Monoclinic Ti2Ta2Nb2C3 from first principles

The starting structure is that of Ta2C (P-3m1), with 1/3 of the Ta replaced by Ti and 1/3 of the Ta replaced by Nb in one ordered arrangement.

Structure relaxed by PBEsol in the program VASP. Also run on that structure: r2SCAN (VASP). Relaxed separately: the machine-learned potential PET-MAD-S 1.6.

Computing times, on virtual CPUs of a shared Intel Xeon server
Method | k-points | One run
PBEsol (VASP) | 11×11×5 | 3.9 min on 4 CPUs
r2SCAN (VASP) | 11×11×5 | 6.3 min on 4 CPUs
PET-MAD-S 1.6 | n/a | under 1 s on 1 CPU
One run is the wall time to compute the 9-atom cell from scratch, at fixed geometry with those k-points, plus any analysis of its bands, orbitals and charges, which differs between methods.

The formation energy's elemental references include diamond-cubic C. The density of states is a broadened average over interpolated bands, and can be 20% or more from the value at the Fermi level itself.

Property | PBEsol | PET-MAD-S 1.6 | r2SCAN
Formation energy (eV/atom) | −0.631 | −0.730 | n/a
Volume per atom (Å³) | 13.41 | 13.68 | n/a
Bulk modulus (GPa) | n/a | 200 | n/a
Density of states at E_F (states/eV per atom) | 0.47 | n/a | 0.39

It has no band gap in PBEsol, and the states at the Fermi level are mainly Ti d, Nb d and Ta d.

At 0 K, PET-MAD-S 1.6 finds no imaginary vibration in a supercell of 72 atoms.

The crystal is monoclinic (C2/m). Its primitive cell in POSCAR format:
Ti2Ta2Nb2C3
1.0
0 -3.1189 0
-5.3469 1.5594 0.2104
1.9246 0 -7.3132
C Ti Nb Ta
3 2 2 2
Direct
0 0 0
0.6667 0.3333 0.3323
0.3333 0.6667 0.6677
0.356 0.712 0.9555
0.644 0.288 0.0445
0.0183 0.0365 0.2861
0.9817 0.9635 0.7139
0.3137 0.6275 0.3758
0.6863 0.3725 0.6242